Relaxed structures: HfSn2O6

A uniaxial stress strained HfSn2O6 along [0001]. Positive strain is tensile. Indices refer to the conventional cell of the ordered crystal (P-31m). The atoms and the rest of the lattice relaxed, so that the only stress is the imposed one.

HfSn2O6 (P-31m), relaxed in N12 (VASP):
{"group": "P-31m", "cell": {"a": 5.232, "c": 4.51}, "sites": [["Hf", "1b", 0, 0, 0.5], ["O", "6k", 0, 0.3317, 0.2427], ["Sn", "2c", "1/3", "2/3", 0]]}

HfSn2O6 (P-31m), relaxed in rev-vdW-DF2 (VASP):
{"group": "P-31m", "cell": {"a": 5.292, "c": 4.543}, "sites": [["Hf", "1b", 0, 0, 0.5], ["O", "6k", 0, 0.3327, 0.2447], ["Sn", "2c", "1/3", "2/3", 0]]}

HfSn2O6 (P-31m), relaxed in r2SCAN+D3(BJ) (our DFT code):
{"group": "P-31m", "cell": {"a": 5.247, "c": 4.532}, "sites": [["Hf", "1b", 0, 0, 0.5], ["O", "6k", 0, 0.3345, 0.2424], ["Sn", "2c", "1/3", "2/3", 0]]}

HfSn2O6 (P-31m), relaxed in HSE06 (our DFT code):
{"group": "P-31m", "cell": {"a": 5.244, "c": 4.555}, "sites": [["Hf", "1b", 0, 0, 0.5], ["O", "6k", 0, 0.3345, 0.2406], ["Sn", "2c", "1/3", "2/3", 0]]}

HfSn2O6 (P-31m), relaxed in LC-ωPBE (our DFT code):
{"group": "P-31m", "cell": {"a": 5.224, "c": 4.539}, "sites": [["Hf", "1b", 0, 0, 0.5], ["O", "6k", 0, 0.3354, 0.2397], ["Sn", "2c", "1/3", "2/3", 0]]}

HfSn2O6 (P-31m), relaxed in LDA (SIESTA):
{"group": "P-31m", "cell": {"a": 5.282, "c": 4.436}, "sites": [["Hf", "1b", 0, 0, 0.5], ["O", "6k", 0, 0.3325, 0.2481], ["Sn", "2c", "1/3", "2/3", 0]]}

HfSn2O6 (P-31m), -1.2% uniaxial strain along [0001], relaxed in r2SCAN (our DFT code):
{"group": "P-31m", "cell": {"a": 5.273, "c": 4.494}, "sites": [["Hf", "1b", 0, 0, 0.5], ["O", "6k", 0, 0.3345, 0.2426], ["Sn", "2c", "1/3", "2/3", 0]]}

HfSn2O6 (P-31m), -1.2% uniaxial strain along [0001], relaxed in PBEsol (our DFT code):
{"group": "P-31m", "cell": {"a": 5.279, "c": 4.487}, "sites": [["Hf", "1b", 0, 0, 0.5], ["O", "6k", 0, 0.3339, 0.2443], ["Sn", "2c", "1/3", "2/3", 0]]}

HfSn2O6 (P-31m), -1.2% uniaxial strain along [0001], relaxed in N12 (VASP):
{"group": "P-31m", "cell": {"a": 5.25, "c": 4.456}, "sites": [["Hf", "1b", 0, 0, 0.5], ["O", "6k", 0, 0.332, 0.2434], ["Sn", "2c", "1/3", "2/3", 0]]}

HfSn2O6 (P-31m), -1.2% uniaxial strain along [0001], relaxed in HSE06 (our DFT code):
{"group": "P-31m", "cell": {"a": 5.262, "c": 4.5}, "sites": [["Hf", "1b", 0, 0, 0.5], ["O", "6k", 0, 0.3348, 0.2413], ["Sn", "2c", "1/3", "2/3", 0]]}

HfSn2O6 (P-31m), -1.2% uniaxial strain along [0001], relaxed in LC-ωPBE (our DFT code):
{"group": "P-31m", "cell": {"a": 5.242, "c": 4.484}, "sites": [["Hf", "1b", 0, 0, 0.5], ["O", "6k", 0, 0.3357, 0.2404], ["Sn", "2c", "1/3", "2/3", 0]]}

HfSn2O6 (P-31m), -1.2% uniaxial strain along [0001], relaxed in LDA (SIESTA):
{"group": "P-31m", "cell": {"a": 5.3, "c": 4.384}, "sites": [["Hf", "1b", 0, 0, 0.5], ["O", "6k", 0, 0.3328, 0.2488], ["Sn", "2c", "1/3", "2/3", 0]]}

HfSn2O6 (P-31m), +1.2% uniaxial strain along [0001], relaxed in r2SCAN (our DFT code):
{"group": "P-31m", "cell": {"a": 5.237, "c": 4.603}, "sites": [["Hf", "1b", 0, 0, 0.5], ["O", "6k", 0, 0.334, 0.2412], ["Sn", "2c", "1/3", "2/3", 0]]}

HfSn2O6 (P-31m), +1.2% uniaxial strain along [0001], relaxed in PBEsol (our DFT code):
{"group": "P-31m", "cell": {"a": 5.243, "c": 4.596}, "sites": [["Hf", "1b", 0, 0, 0.5], ["O", "6k", 0, 0.3333, 0.2428], ["Sn", "2c", "1/3", "2/3", 0]]}

HfSn2O6 (P-31m), +1.2% uniaxial strain along [0001], relaxed in N12 (VASP):
{"group": "P-31m", "cell": {"a": 5.215, "c": 4.565}, "sites": [["Hf", "1b", 0, 0, 0.5], ["O", "6k", 0, 0.3314, 0.2421], ["Sn", "2c", "1/3", "2/3", 0]]}

HfSn2O6 (P-31m), +1.2% uniaxial strain along [0001], relaxed in HSE06 (our DFT code):
{"group": "P-31m", "cell": {"a": 5.227, "c": 4.609}, "sites": [["Hf", "1b", 0, 0, 0.5], ["O", "6k", 0, 0.3343, 0.2399], ["Sn", "2c", "1/3", "2/3", 0]]}

HfSn2O6 (P-31m), +1.2% uniaxial strain along [0001], relaxed in LC-ωPBE (our DFT code):
{"group": "P-31m", "cell": {"a": 5.206, "c": 4.593}, "sites": [["Hf", "1b", 0, 0, 0.5], ["O", "6k", 0, 0.3351, 0.239], ["Sn", "2c", "1/3", "2/3", 0]]}

HfSn2O6 (P-31m), +1.2% uniaxial strain along [0001], relaxed in LDA (SIESTA):
{"group": "P-31m", "cell": {"a": 5.263, "c": 4.49}, "sites": [["Hf", "1b", 0, 0, 0.5], ["O", "6k", 0, 0.3322, 0.2474], ["Sn", "2c", "1/3", "2/3", 0]]}

HfSn2O6 (P-31m), +2.4% uniaxial strain along [0001], relaxed in r2SCAN (our DFT code):
{"group": "P-31m", "cell": {"a": 5.22, "c": 4.658}, "sites": [["Hf", "1b", 0, 0, 0.5], ["O", "6k", 0, 0.3337, 0.2405], ["Sn", "2c", "1/3", "2/3", 0]]}

HfSn2O6 (P-31m), +2.4% uniaxial strain along [0001], relaxed in PBEsol (our DFT code):
{"group": "P-31m", "cell": {"a": 5.225, "c": 4.65}, "sites": [["Hf", "1b", 0, 0, 0.5], ["O", "6k", 0, 0.333, 0.2421], ["Sn", "2c", "1/3", "2/3", 0]]}

HfSn2O6 (P-31m), +2.4% uniaxial strain along [0001], relaxed in N12 (VASP):
{"group": "P-31m", "cell": {"a": 5.197, "c": 4.619}, "sites": [["Hf", "1b", 0, 0, 0.5], ["O", "6k", 0, 0.3311, 0.2414], ["Sn", "2c", "1/3", "2/3", 0]]}

HfSn2O6 (P-31m), +2.4% uniaxial strain along [0001], relaxed in rev-vdW-DF2 (VASP):
{"group": "P-31m", "cell": {"a": 5.256, "c": 4.652}, "sites": [["Hf", "1b", 0, 0, 0.5], ["O", "6k", 0, 0.3321, 0.2433], ["Sn", "2c", "1/3", "2/3", 0]]}

HfSn2O6 (P-31m), +2.4% uniaxial strain along [0001], relaxed in r2SCAN+D3(BJ) (our DFT code):
{"group": "P-31m", "cell": {"a": 5.211, "c": 4.641}, "sites": [["Hf", "1b", 0, 0, 0.5], ["O", "6k", 0, 0.3339, 0.2409], ["Sn", "2c", "1/3", "2/3", 0]]}

HfSn2O6 (P-31m), +2.4% uniaxial strain along [0001], relaxed in HSE06 (our DFT code):
{"group": "P-31m", "cell": {"a": 5.21, "c": 4.664}, "sites": [["Hf", "1b", 0, 0, 0.5], ["O", "6k", 0, 0.334, 0.2391], ["Sn", "2c", "1/3", "2/3", 0]]}

HfSn2O6 (P-31m), +2.4% uniaxial strain along [0001], relaxed in LC-ωPBE (our DFT code):
{"group": "P-31m", "cell": {"a": 5.189, "c": 4.648}, "sites": [["Hf", "1b", 0, 0, 0.5], ["O", "6k", 0, 0.3348, 0.2382], ["Sn", "2c", "1/3", "2/3", 0]]}

HfSn2O6 (P-31m), +2.4% uniaxial strain along [0001], relaxed in LDA (SIESTA):
{"group": "P-31m", "cell": {"a": 5.245, "c": 4.543}, "sites": [["Hf", "1b", 0, 0, 0.5], ["O", "6k", 0, 0.3319, 0.2467], ["Sn", "2c", "1/3", "2/3", 0]]}

HfSn2O6 (P-31m), +2.4% uniaxial strain along [0001], other dimensions held, relaxed in r2SCAN (our DFT code):
{"group": "P-31m", "cell": {"a": 5.255, "c": 4.658}, "sites": [["Hf", "1b", 0, 0, 0.5], ["O", "6k", 0, 0.3334, 0.2398], ["Sn", "2c", "1/3", "2/3", 0]]}

HfSn2O6 (P-31m), +2.4% uniaxial strain along [0001], other dimensions held, relaxed in PBEsol (our DFT code):
{"group": "P-31m", "cell": {"a": 5.261, "c": 4.65}, "sites": [["Hf", "1b", 0, 0, 0.5], ["O", "6k", 0, 0.3326, 0.2415], ["Sn", "2c", "1/3", "2/3", 0]]}

HfSn2O6 (P-31m), +2.4% uniaxial strain along [0001], other dimensions held, relaxed in N12 (VASP):
{"group": "P-31m", "cell": {"a": 5.232, "c": 4.619}, "sites": [["Hf", "1b", 0, 0, 0.5], ["O", "6k", 0, 0.3308, 0.2408], ["Sn", "2c", "1/3", "2/3", 0]]}

HfSn2O6 (P-31m), +2.4% uniaxial strain along [0001], other dimensions held, relaxed in HSE06 (our DFT code):
{"group": "P-31m", "cell": {"a": 5.244, "c": 4.664}, "sites": [["Hf", "1b", 0, 0, 0.5], ["O", "6k", 0, 0.3337, 0.2385], ["Sn", "2c", "1/3", "2/3", 0]]}

HfSn2O6 (P-31m), +2.4% uniaxial strain along [0001], other dimensions held, relaxed in LC-ωPBE (our DFT code):
{"group": "P-31m", "cell": {"a": 5.224, "c": 4.648}, "sites": [["Hf", "1b", 0, 0, 0.5], ["O", "6k", 0, 0.3346, 0.2376], ["Sn", "2c", "1/3", "2/3", 0]]}

HfSn2O6 (P-31m), +2.4% uniaxial strain along [0001], other dimensions held, relaxed in LDA (SIESTA):
{"group": "P-31m", "cell": {"a": 5.282, "c": 4.543}, "sites": [["Hf", "1b", 0, 0, 0.5], ["O", "6k", 0, 0.3314, 0.2459], ["Sn", "2c", "1/3", "2/3", 0]]}
